Relaxed structures: Ge9Si

Biaxial strain was applied to Ge9Si in the (0001) plane. Positive strain is tensile. Indices refer to the conventional cell of the ordered crystal (R3m). On the cubic axes of the simpler crystal in which Si and Ge aren't told apart, (0001) is of the type {111}. The atoms and the rest of the lattice relaxed, so that the only stress is the imposed one.

Ge9Si (R3m), relaxed in PBE (CP2K):
{"group": "R3m", "cell": {"a": 4.065, "c": 49.733}, "sites": [["Ge", "3a", 0, 0, 0.1505], ["Ge", "3a", 0, 0, 0.2008], ["Ge", "3a", 0, 0, 0.3495], ["Ge", "3a", 0, 0, 0.3998], ["Ge", "3a", 0, 0, 0.551], ["Ge", "3a", 0, 0, 0.75], ["Ge", "3a", 0, 0, 0.8003], ["Ge", "3a", 0, 0, 0.9489], ["Ge", "3a", 0, 0, 0.9993], ["Si", "3a", 0, 0, 0.5999]]}

Ge9Si (R3m), -0.5% biaxial strain in the (0001) plane, relaxed in PBEsol (VASP):
{"group": "R3m", "cell": {"a": 3.972, "c": 48.917}, "sites": [["Ge", "3a", 0, 0, 0.0007], ["Ge", "3a", 0, 0, 0.0509], ["Ge", "3a", 0, 0, 0.1998], ["Ge", "3a", 0, 0, 0.2499], ["Ge", "3a", 0, 0, 0.4491], ["Ge", "3a", 0, 0, 0.6003], ["Ge", "3a", 0, 0, 0.6504], ["Ge", "3a", 0, 0, 0.7994], ["Ge", "3a", 0, 0, 0.8495], ["Si", "3a", 0, 0, 0.4]]}

Ge9Si (R3m), -0.5% biaxial strain in the (0001) plane, relaxed in r2SCAN (VASP):
{"group": "R3m", "cell": {"a": 3.978, "c": 49.022}, "sites": [["Ge", "3a", 0, 0, 0.0006], ["Ge", "3a", 0, 0, 0.0509], ["Ge", "3a", 0, 0, 0.1998], ["Ge", "3a", 0, 0, 0.2499], ["Ge", "3a", 0, 0, 0.4491], ["Ge", "3a", 0, 0, 0.6002], ["Ge", "3a", 0, 0, 0.6503], ["Ge", "3a", 0, 0, 0.7995], ["Ge", "3a", 0, 0, 0.8495], ["Si", "3a", 0, 0, 0.4]]}

Ge9Si (R3m), -0.5% biaxial strain in the (0001) plane, relaxed in PBE (CP2K):
{"group": "R3m", "cell": {"a": 4.044, "c": 49.82}, "sites": [["Ge", "3a", 0, 0, 0.0008], ["Ge", "3a", 0, 0, 0.0511], ["Ge", "3a", 0, 0, 0.1997], ["Ge", "3a", 0, 0, 0.25], ["Ge", "3a", 0, 0, 0.4489], ["Ge", "3a", 0, 0, 0.6003], ["Ge", "3a", 0, 0, 0.6505], ["Ge", "3a", 0, 0, 0.7993], ["Ge", "3a", 0, 0, 0.8494], ["Si", "3a", 0, 0, 0.4001]]}

Ge9Si (R3m), -1% biaxial strain in the (0001) plane, relaxed in PBEsol (VASP):
{"group": "R3m", "cell": {"a": 3.952, "c": 49.003}, "sites": [["Ge", "3a", 0, 0, 0.0007], ["Ge", "3a", 0, 0, 0.0509], ["Ge", "3a", 0, 0, 0.1999], ["Ge", "3a", 0, 0, 0.2499], ["Ge", "3a", 0, 0, 0.449], ["Ge", "3a", 0, 0, 0.6003], ["Ge", "3a", 0, 0, 0.6503], ["Ge", "3a", 0, 0, 0.7995], ["Ge", "3a", 0, 0, 0.8494], ["Si", "3a", 0, 0, 0.4001]]}

Ge9Si (R3m), -1% biaxial strain in the (0001) plane, relaxed in r2SCAN (VASP):
{"group": "R3m", "cell": {"a": 3.958, "c": 49.111}, "sites": [["Ge", "3a", 0, 0, 0.0007], ["Ge", "3a", 0, 0, 0.0508], ["Ge", "3a", 0, 0, 0.1999], ["Ge", "3a", 0, 0, 0.2499], ["Ge", "3a", 0, 0, 0.449], ["Ge", "3a", 0, 0, 0.6003], ["Ge", "3a", 0, 0, 0.6503], ["Ge", "3a", 0, 0, 0.7995], ["Ge", "3a", 0, 0, 0.8495], ["Si", "3a", 0, 0, 0.4001]]}

Ge9Si (R3m), -1% biaxial strain in the (0001) plane, relaxed in PBE (CP2K):
{"group": "R3m", "cell": {"a": 4.023, "c": 49.904}, "sites": [["Ge", "3a", 0, 0, 0.0008], ["Ge", "3a", 0, 0, 0.051], ["Ge", "3a", 0, 0, 0.1998], ["Ge", "3a", 0, 0, 0.2499], ["Ge", "3a", 0, 0, 0.4489], ["Ge", "3a", 0, 0, 0.6003], ["Ge", "3a", 0, 0, 0.6504], ["Ge", "3a", 0, 0, 0.7993], ["Ge", "3a", 0, 0, 0.8494], ["Si", "3a", 0, 0, 0.4001]]}

Ge9Si (R3m), -1.5% biaxial strain in the (0001) plane, relaxed in PBEsol (VASP):
{"group": "R3m", "cell": {"a": 3.932, "c": 49.107}, "sites": [["Ge", "3a", 0, 0, 0.1506], ["Ge", "3a", 0, 0, 0.2005], ["Ge", "3a", 0, 0, 0.3497], ["Ge", "3a", 0, 0, 0.3996], ["Ge", "3a", 0, 0, 0.5511], ["Ge", "3a", 0, 0, 0.7502], ["Ge", "3a", 0, 0, 0.8001], ["Ge", "3a", 0, 0, 0.9492], ["Ge", "3a", 0, 0, 0.9992], ["Si", "3a", 0, 0, 0.5999]]}

Ge9Si (R3m), -1.5% biaxial strain in the (0001) plane, relaxed in r2SCAN (VASP):
{"group": "R3m", "cell": {"a": 3.939, "c": 49.204}, "sites": [["Ge", "3a", 0, 0, 0.1506], ["Ge", "3a", 0, 0, 0.2004], ["Ge", "3a", 0, 0, 0.3498], ["Ge", "3a", 0, 0, 0.3996], ["Ge", "3a", 0, 0, 0.551], ["Ge", "3a", 0, 0, 0.7502], ["Ge", "3a", 0, 0, 0.8], ["Ge", "3a", 0, 0, 0.9492], ["Ge", "3a", 0, 0, 0.9992], ["Si", "3a", 0, 0, 0.5999]]}

Ge9Si (R3m), -1.5% biaxial strain in the (0001) plane, relaxed in PBE (CP2K):
{"group": "R3m", "cell": {"a": 4.003, "c": 49.989}, "sites": [["Ge", "3a", 0, 0, 0.0009], ["Ge", "3a", 0, 0, 0.051], ["Ge", "3a", 0, 0, 0.1999], ["Ge", "3a", 0, 0, 0.2498], ["Ge", "3a", 0, 0, 0.4488], ["Ge", "3a", 0, 0, 0.6004], ["Ge", "3a", 0, 0, 0.6504], ["Ge", "3a", 0, 0, 0.7994], ["Ge", "3a", 0, 0, 0.8493], ["Si", "3a", 0, 0, 0.4002]]}

Ge9Si (R3m), -1.5% biaxial strain in the (0001) plane, other dimensions held, relaxed in PBEsol (VASP):
{"group": "R3m", "cell": {"a": 3.932, "c": 48.828}, "sites": [["Ge", "3a", 0, 0, 0.1506], ["Ge", "3a", 0, 0, 0.2005], ["Ge", "3a", 0, 0, 0.3497], ["Ge", "3a", 0, 0, 0.3997], ["Ge", "3a", 0, 0, 0.551], ["Ge", "3a", 0, 0, 0.7501], ["Ge", "3a", 0, 0, 0.8001], ["Ge", "3a", 0, 0, 0.9491], ["Ge", "3a", 0, 0, 0.9992], ["Si", "3a", 0, 0, 0.5999]]}

Ge9Si (R3m), -1.5% biaxial strain in the (0001) plane, other dimensions held, relaxed in r2SCAN (VASP):
{"group": "R3m", "cell": {"a": 3.939, "c": 48.934}, "sites": [["Ge", "3a", 0, 0, 0.1505], ["Ge", "3a", 0, 0, 0.2005], ["Ge", "3a", 0, 0, 0.3497], ["Ge", "3a", 0, 0, 0.3997], ["Ge", "3a", 0, 0, 0.551], ["Ge", "3a", 0, 0, 0.7501], ["Ge", "3a", 0, 0, 0.8001], ["Ge", "3a", 0, 0, 0.9492], ["Ge", "3a", 0, 0, 0.9993], ["Si", "3a", 0, 0, 0.5999]]}

Ge9Si (R3m), -1.5% biaxial strain in the (0001) plane, other dimensions held, relaxed in PBE (CP2K):
{"group": "R3m", "cell": {"a": 4.003, "c": 49.719}, "sites": [["Ge", "3a", 0, 0, 0.0008], ["Ge", "3a", 0, 0, 0.051], ["Ge", "3a", 0, 0, 0.1998], ["Ge", "3a", 0, 0, 0.2499], ["Ge", "3a", 0, 0, 0.4489], ["Ge", "3a", 0, 0, 0.6003], ["Ge", "3a", 0, 0, 0.6504], ["Ge", "3a", 0, 0, 0.7994], ["Ge", "3a", 0, 0, 0.8494], ["Si", "3a", 0, 0, 0.4001]]}
